Relaxed structures: LiCoO2

Biaxial strain was applied to LiCoO2 in the (0001) plane. Positive strain is tensile. The atoms and the rest of the lattice relaxed, so that the only stress is the imposed one.

LiCoO2 (R-3m), relaxed in RPBE (SIESTA):
{"group": "R-3m", "cell": {"a": 2.875, "c": 14.223}, "sites": [["Co", "3b", 0, 0, 0.5], ["Li", "3a", 0, 0, 0], ["O", "6c", 0, 0, 0.239]]}

LiCoO2 (R-3m), -1.5% biaxial strain in the (0001) plane, relaxed in PBEsol (VASP):
{"group": "R-3m", "cell": {"a": 2.773, "c": 13.939}, "sites": [["Co", "3b", 0, 0, 0.5], ["Li", "3a", 0, 0, 0], ["O", "6c", 0, 0, 0.2397]]}

LiCoO2 (R-3m), -1.5% biaxial strain in the (0001) plane, relaxed in RPBE (SIESTA):
{"group": "R-3m", "cell": {"a": 2.832, "c": 14.351}, "sites": [["Co", "3b", 0, 0, 0.5], ["Li", "3a", 0, 0, 0], ["O", "6c", 0, 0, 0.2395]]}

LiCoO2 (R-3m), -0.75% biaxial strain in the (0001) plane, relaxed in PBEsol (VASP):
{"group": "R-3m", "cell": {"a": 2.794, "c": 13.868}, "sites": [["Co", "3b", 0, 0, 0.5], ["Li", "3a", 0, 0, 0], ["O", "6c", 0, 0, 0.2394]]}

LiCoO2 (R-3m), -0.75% biaxial strain in the (0001) plane, relaxed in RPBE (SIESTA):
{"group": "R-3m", "cell": {"a": 2.854, "c": 14.288}, "sites": [["Co", "3b", 0, 0, 0.5], ["Li", "3a", 0, 0, 0], ["O", "6c", 0, 0, 0.2392]]}

LiCoO2 (R-3m), +0.75% biaxial strain in the (0001) plane, relaxed in PBEsol (VASP):
{"group": "R-3m", "cell": {"a": 2.836, "c": 13.728}, "sites": [["Co", "3b", 0, 0, 0.5], ["Li", "3a", 0, 0, 0], ["O", "6c", 0, 0, 0.2388]]}

LiCoO2 (R-3m), +0.75% biaxial strain in the (0001) plane, relaxed in RPBE (SIESTA):
{"group": "R-3m", "cell": {"a": 2.897, "c": 14.17}, "sites": [["Co", "3b", 0, 0, 0.5], ["Li", "3a", 0, 0, 0], ["O", "6c", 0, 0, 0.2387]]}

LiCoO2 (R-3m), +1.5% biaxial strain in the (0001) plane, relaxed in PBEsol (VASP):
{"group": "R-3m", "cell": {"a": 2.857, "c": 13.661}, "sites": [["Co", "3b", 0, 0, 0.5], ["Li", "3a", 0, 0, 0], ["O", "6c", 0, 0, 0.2385]]}

LiCoO2 (R-3m), +1.5% biaxial strain in the (0001) plane, relaxed in RPBE (SIESTA):
{"group": "R-3m", "cell": {"a": 2.918, "c": 14.117}, "sites": [["Co", "3b", 0, 0, 0.5], ["Li", "3a", 0, 0, 0], ["O", "6c", 0, 0, 0.2384]]}

LiCoO2 (R-3m), +1.5% biaxial strain in the (0001) plane, other dimensions held, relaxed in PBEsol (VASP):
{"group": "R-3m", "cell": {"a": 2.857, "c": 13.797}, "sites": [["Co", "3b", 0, 0, 0.5], ["Li", "3a", 0, 0, 0], ["O", "6c", 0, 0, 0.238]]}

LiCoO2 (R-3m), +1.5% biaxial strain in the (0001) plane, other dimensions held, relaxed in RPBE (SIESTA):
{"group": "R-3m", "cell": {"a": 2.918, "c": 14.223}, "sites": [["Co", "3b", 0, 0, 0.5], ["Li", "3a", 0, 0, 0], ["O", "6c", 0, 0, 0.2381]]}
